Relaxed structures: ScSb3Se2Te4

Sheets with different numbers of (001) layers were taken from layered ScSb3Se2Te4, stacked as in the bulk. Indices refer to the conventional cell of the ordered crystal (P1). Each sheet stands free in vacuum, and its atoms and in-plane lattice relaxed.

ScSb3Se2Te4 (Pm), relaxed in PBE+D3(BJ) (GPAW):
{"group": "Pm", "cell": {"a": 7.218, "b": 4.107, "c": 10.084, "beta": 104.14}, "sites": [["Sb", "1a", 0.8994, 0, 0.6907], ["Sb", "1b", 0.3853, 0.5, 0.6734], ["Sb", "1b", 0.5931, 0.5, 0.3036], ["Sc", "1a", 0.1195, 0, 0.3361], ["Se", "1a", 0.4798, 0, 0.4912], ["Se", "1b", 0.0132, 0.5, 0.4845], ["Te", "1a", 0.2878, 0, 0.8603], ["Te", "1a", 0.7337, 0, 0.1466], ["Te", "1b", 0.2035, 0.5, 0.1524], ["Te", "1b", 0.7847, 0.5, 0.8611]]}

ScSb3Se2Te4 (Pm), relaxed in rev-vdW-DF2 (CP2K):
{"group": "Pm", "cell": {"a": 7.396, "b": 4.193, "c": 10.404, "beta": 104.06}, "sites": [["Sb", "1a", 0.8985, 0, 0.6891], ["Sb", "1b", 0.3825, 0.5, 0.6704], ["Sb", "1b", 0.593, 0.5, 0.3044], ["Sc", "1a", 0.1228, 0, 0.3395], ["Se", "1a", 0.4749, 0, 0.4909], ["Se", "1b", 0.0179, 0.5, 0.4826], ["Te", "1a", 0.2839, 0, 0.8549], ["Te", "1a", 0.7384, 0, 0.1535], ["Te", "1b", 0.2051, 0.5, 0.1599], ["Te", "1b", 0.783, 0.5, 0.8549]]}

A sheet of ScSb3Se2Te4 (Pm), 1 layer, relaxed in PBE+D3(BJ) (GPAW):
10
Lattice="7.1874 0 0 0 4.0884 0 0 0 20.0027" pbc="T T F"
Te 4.779 0 6.503
Te 1.207 2.044 6.481
Sb 7.161 0 8.154
Sb 3.609 2.044 8.363
Se 2.488 0 10.1
Se 5.839 2.044 10.151
Sc 4.7 0 11.642
Sb 1.203 2.044 12.036
Te 6.988 0 13.54
Te 3.664 2.044 13.451

A sheet of ScSb3Se2Te4 (Pm), 1 layer, relaxed in rev-vdW-DF2 (CP2K):
10
Lattice="7.3581 0 0 0 4.1699 0 0 0 20.0027" pbc="T T F"
Te 1.231 2.085 6.434
Te 4.915 0 6.456
Sb 7.335 0 8.121
Sb 3.709 2.085 8.341
Se 2.585 0 10.107
Se 5.939 2.085 10.18
Sc 4.798 0 11.667
Sb 1.228 2.085 12.067
Te 3.747 2.085 13.476
Te 7.142 0 13.572

A sheet of ScSb3Se2Te4 (Pm), 2 layers, relaxed in PBE+D3(BJ) (GPAW):
20
Lattice="7.199 0 0 0 4.0947 0 0 0 29.8036" pbc="T T F"
Te 1.209 2.047 6.445
Te 4.792 0 6.464
Sb 7.175 0 8.115
Sb 3.621 2.047 8.318
Se 2.497 0 10.052
Se 5.846 2.047 10.114
Sc 4.708 0 11.601
Sb 1.213 2.047 11.961
Te 3.664 2.047 13.402
Te 7.012 0 13.479
Te 5.956 2.047 16.337
Te 2.322 0 16.359
Sb 4.701 0 18.004
Sb 1.165 2.047 18.221
Se 0.032 0 19.95
Se 3.39 2.047 19.999
Sc 2.244 0 21.488
Sb 5.946 2.047 21.875
Te 1.208 2.047 23.293
Te 4.538 0 23.375

A sheet of ScSb3Se2Te4 (Pm), 2 layers, relaxed in rev-vdW-DF2 (CP2K):
20
Lattice="7.3739 0 0 0 4.1797 0 0 0 29.8036" pbc="T T F"
Te 1.223 2.09 6.246
Te 4.921 0 6.264
Sb 7.343 0 7.928
Sb 3.712 2.09 8.144
Se 2.588 0 9.908
Se 5.94 2.09 9.988
Sc 4.801 0 11.47
Sb 1.234 2.09 11.851
Te 3.747 2.09 13.279
Te 7.162 0 13.364
Te 6.103 2.09 16.443
Te 2.403 0 16.456
Sb 4.824 0 18.119
Sb 1.213 2.09 18.35
Se 0.08 0 20.109
Se 3.441 2.09 20.179
Sc 2.296 0 21.666
Sb 6.097 2.09 22.059
Te 1.243 2.09 23.471
Te 4.649 0 23.559
